Relaxed structures: Pt2Au3

Biaxial strain was applied to Pt2Au3 in the (0001) plane. Positive strain is tensile. Indices refer to the conventional cell of the ordered crystal (R-3m). On the cubic axes of the simpler crystal in which Pt and Au aren't told apart, (0001) is of the type {111}. The atoms and the rest of the lattice relaxed, so that the only stress is the imposed one.

Pt2Au3 (R-3m), relaxed in OFR2 (VASP):
{"group": "R-3m", "cell": {"a": 2.826, "c": 35.227}, "sites": [["Au", "3a", 0, 0, 0], ["Au", "6c", 0, 0, 0.2008], ["Pt", "6c", 0, 0, 0.3995]]}

Pt2Au3 (R-3m), relaxed in HSEsol (our DFT code):
{"group": "R-3m", "cell": {"a": 2.817, "c": 34.869}, "sites": [["Au", "3a", 0, 0, 0], ["Au", "6c", 0, 0, 0.2008], ["Pt", "6c", 0, 0, 0.3996]]}

Pt2Au3 (R-3m), relaxed in HSE06 (our DFT code):
{"group": "R-3m", "cell": {"a": 2.844, "c": 35.226}, "sites": [["Au", "3a", 0, 0, 0], ["Au", "6c", 0, 0, 0.2009], ["Pt", "6c", 0, 0, 0.3995]]}

Pt2Au3 (R-3m), -2% biaxial strain in the (0001) plane, relaxed in r2SCAN (our DFT code):
{"group": "R-3m", "cell": {"a": 2.784, "c": 36.302}, "sites": [["Au", "3a", 0, 0, 0], ["Au", "6c", 0, 0, 0.2009], ["Pt", "6c", 0, 0, 0.3994]]}

Pt2Au3 (R-3m), -2% biaxial strain in the (0001) plane, relaxed in PBEsol (our DFT code):
{"group": "R-3m", "cell": {"a": 2.764, "c": 35.909}, "sites": [["Au", "3a", 0, 0, 0], ["Au", "6c", 0, 0, 0.2008], ["Pt", "6c", 0, 0, 0.3994]]}

Pt2Au3 (R-3m), -2% biaxial strain in the (0001) plane, relaxed in OFR2 (VASP):
{"group": "R-3m", "cell": {"a": 2.77, "c": 36.061}, "sites": [["Au", "3a", 0, 0, 0], ["Au", "6c", 0, 0, 0.2009], ["Pt", "6c", 0, 0, 0.3994]]}

Pt2Au3 (R-3m), -2% biaxial strain in the (0001) plane, relaxed in HSE06 (our DFT code):
{"group": "R-3m", "cell": {"a": 2.787, "c": 35.963}, "sites": [["Au", "3a", 0, 0, 0], ["Au", "6c", 0, 0, 0.2011], ["Pt", "6c", 0, 0, 0.3994]]}

Pt2Au3 (R-3m), -1% biaxial strain in the (0001) plane, relaxed in r2SCAN (our DFT code):
{"group": "R-3m", "cell": {"a": 2.812, "c": 35.869}, "sites": [["Au", "3a", 0, 0, 0], ["Au", "6c", 0, 0, 0.2009], ["Pt", "6c", 0, 0, 0.3994]]}

Pt2Au3 (R-3m), -1% biaxial strain in the (0001) plane, relaxed in PBEsol (our DFT code):
{"group": "R-3m", "cell": {"a": 2.792, "c": 35.508}, "sites": [["Au", "3a", 0, 0, 0], ["Au", "6c", 0, 0, 0.2008], ["Pt", "6c", 0, 0, 0.3995]]}

Pt2Au3 (R-3m), -1% biaxial strain in the (0001) plane, relaxed in OFR2 (VASP):
{"group": "R-3m", "cell": {"a": 2.798, "c": 35.639}, "sites": [["Au", "3a", 0, 0, 0], ["Au", "6c", 0, 0, 0.2008], ["Pt", "6c", 0, 0, 0.3995]]}

Pt2Au3 (R-3m), -1% biaxial strain in the (0001) plane, relaxed in HSE06 (our DFT code):
{"group": "R-3m", "cell": {"a": 2.815, "c": 35.571}, "sites": [["Au", "3a", 0, 0, 0], ["Au", "6c", 0, 0, 0.201], ["Pt", "6c", 0, 0, 0.3995]]}

Pt2Au3 (R-3m), +1% biaxial strain in the (0001) plane, relaxed in r2SCAN (our DFT code):
{"group": "R-3m", "cell": {"a": 2.869, "c": 35.037}, "sites": [["Au", "3a", 0, 0, 0], ["Au", "6c", 0, 0, 0.2008], ["Pt", "6c", 0, 0, 0.3995]]}

Pt2Au3 (R-3m), +1% biaxial strain in the (0001) plane, relaxed in PBEsol (our DFT code):
{"group": "R-3m", "cell": {"a": 2.848, "c": 34.72}, "sites": [["Au", "3a", 0, 0, 0], ["Au", "6c", 0, 0, 0.2007], ["Pt", "6c", 0, 0, 0.3996]]}

Pt2Au3 (R-3m), +1% biaxial strain in the (0001) plane, relaxed in OFR2 (VASP):
{"group": "R-3m", "cell": {"a": 2.855, "c": 34.805}, "sites": [["Au", "3a", 0, 0, 0], ["Au", "6c", 0, 0, 0.2007], ["Pt", "6c", 0, 0, 0.3995]]}

Pt2Au3 (R-3m), +1% biaxial strain in the (0001) plane, relaxed in HSE06 (our DFT code):
{"group": "R-3m", "cell": {"a": 2.872, "c": 34.896}, "sites": [["Au", "3a", 0, 0, 0], ["Au", "6c", 0, 0, 0.2009], ["Pt", "6c", 0, 0, 0.3995]]}

Pt2Au3 (R-3m), +2% biaxial strain in the (0001) plane, relaxed in r2SCAN (our DFT code):
{"group": "R-3m", "cell": {"a": 2.897, "c": 34.614}, "sites": [["Au", "3a", 0, 0, 0], ["Au", "6c", 0, 0, 0.2008], ["Pt", "6c", 0, 0, 0.3995]]}

Pt2Au3 (R-3m), +2% biaxial strain in the (0001) plane, relaxed in PBEsol (our DFT code):
{"group": "R-3m", "cell": {"a": 2.877, "c": 34.316}, "sites": [["Au", "3a", 0, 0, 0], ["Au", "6c", 0, 0, 0.2007], ["Pt", "6c", 0, 0, 0.3996]]}

Pt2Au3 (R-3m), +2% biaxial strain in the (0001) plane, relaxed in OFR2 (VASP):
{"group": "R-3m", "cell": {"a": 2.883, "c": 34.385}, "sites": [["Au", "3a", 0, 0, 0], ["Au", "6c", 0, 0, 0.2007], ["Pt", "6c", 0, 0, 0.3996]]}

Pt2Au3 (R-3m), +2% biaxial strain in the (0001) plane, relaxed in HSEsol (our DFT code):
{"group": "R-3m", "cell": {"a": 2.873, "c": 34.209}, "sites": [["Au", "3a", 0, 0, 0], ["Au", "6c", 0, 0, 0.2007], ["Pt", "6c", 0, 0, 0.3996]]}

Pt2Au3 (R-3m), +2% biaxial strain in the (0001) plane, relaxed in HSE06 (our DFT code):
{"group": "R-3m", "cell": {"a": 2.901, "c": 34.55}, "sites": [["Au", "3a", 0, 0, 0], ["Au", "6c", 0, 0, 0.2008], ["Pt", "6c", 0, 0, 0.3996]]}

Pt2Au3 (R-3m), +2% biaxial strain in the (0001) plane, other dimensions held, relaxed in r2SCAN (our DFT code):
{"group": "R-3m", "cell": {"a": 2.897, "c": 35.456}, "sites": [["Au", "3a", 0, 0, 0], ["Au", "6c", 0, 0, 0.201], ["Pt", "6c", 0, 0, 0.3994]]}

Pt2Au3 (R-3m), +2% biaxial strain in the (0001) plane, other dimensions held, relaxed in PBEsol (our DFT code):
{"group": "R-3m", "cell": {"a": 2.877, "c": 35.12}, "sites": [["Au", "3a", 0, 0, 0], ["Au", "6c", 0, 0, 0.2008], ["Pt", "6c", 0, 0, 0.3995]]}

Pt2Au3 (R-3m), +2% biaxial strain in the (0001) plane, other dimensions held, relaxed in OFR2 (VASP):
{"group": "R-3m", "cell": {"a": 2.883, "c": 35.227}, "sites": [["Au", "3a", 0, 0, 0], ["Au", "6c", 0, 0, 0.2009], ["Pt", "6c", 0, 0, 0.3994]]}

Pt2Au3 (R-3m), +2% biaxial strain in the (0001) plane, other dimensions held, relaxed in HSE06 (our DFT code):
{"group": "R-3m", "cell": {"a": 2.901, "c": 35.226}, "sites": [["Au", "3a", 0, 0, 0], ["Au", "6c", 0, 0, 0.201], ["Pt", "6c", 0, 0, 0.3995]]}
